Monoclinic Hf3TaS2TeSe5 from first principles

Hf3TaS2TeSe5 was built from Hf3TaS2Se6 (P2/m; itself made from HfSe2 by substitution) by replacing 16.7% of the Se by Te in an ordered pattern.

How was it computed?
Structure relaxed by r2SCAN+D3(BJ) in a DFT program. Relaxed separately: the hybrid HSE06+D3(BJ).

Computing times, on virtual CPUs of a shared AMD EPYC server
Method | k-points | One run
r2SCAN+D3(BJ) | 4×9×4 | 2.4 min on 2 CPUs
HSE06+D3(BJ) | 4×9×4 | 2.2 min on 8 CPUs
One run is the wall time to compute the 12-atom cell from scratch, at fixed geometry with those k-points, plus any analysis of its bands, orbitals and charges, which differs between methods.

The formation energy's elemental references include the S8 molecule. HSE06+D3(BJ): In tests on layered crystals, this functional made a layer's own lattice about 1% too small, and put the layers about 3% too close. HSE06+D3(BJ) tends to make a metal's bands too wide and its moments too large, so a GGA is often nearer to measurement. The density of states is a broadened average over interpolated bands, and can be 20% or more from the value at the Fermi level itself.

What does the calculation predict?
Formation energy (eV/atom): r2SCAN+D3(BJ) gives −1.369, HSE06+D3(BJ) gives −1.349
Volume per atom (Å³): r2SCAN+D3(BJ) gives 24.55, HSE06+D3(BJ) gives 22.80
Bulk modulus (GPa): r2SCAN+D3(BJ) gives 33
Density of states within 0.4 eV of E_F (states/eV per atom): r2SCAN+D3(BJ) gives 0.30, HSE06+D3(BJ) gives 0.24

It has no band gap in r2SCAN+D3(BJ), and the states at the Fermi level are mainly Ta d and Hf d. It has none in HSE06+D3(BJ) either.

What is known of its stability?
At 0 K, rVV10 in a DFT program finds no imaginary vibration at the zone centre. Its r2SCAN+D3(BJ) energy of mixing from Hf3TaS2Se6 and Hf3TaS2Te6 in the P2/m structure is +11 meV/atom.

Where are the atoms?
Monoclinic, Pm (No. 6), with a = 8.876 Å, b = 3.669 Å, c = 9.047 Å, β = 90.5°
S 1a (0.697, 0, 0.022), 1a (0.299, 0, 0.973)
Te 1b (0.480, 1/2, 0.309)
Se 1a (0.796, 0, 0.458), 1b (0.029, 1/2, 0.213), 1b (0.966, 1/2, 0.787), 1a (0.204, 0, 0.543), 1b (0.538, 1/2, 0.704)
Hf 1a (0.751, 0, 0.750), 1a (0.241, 0, 0.246), 1b (0.498, 1/2, 0.993)
Ta 1b (0.001, 1/2, 0.501)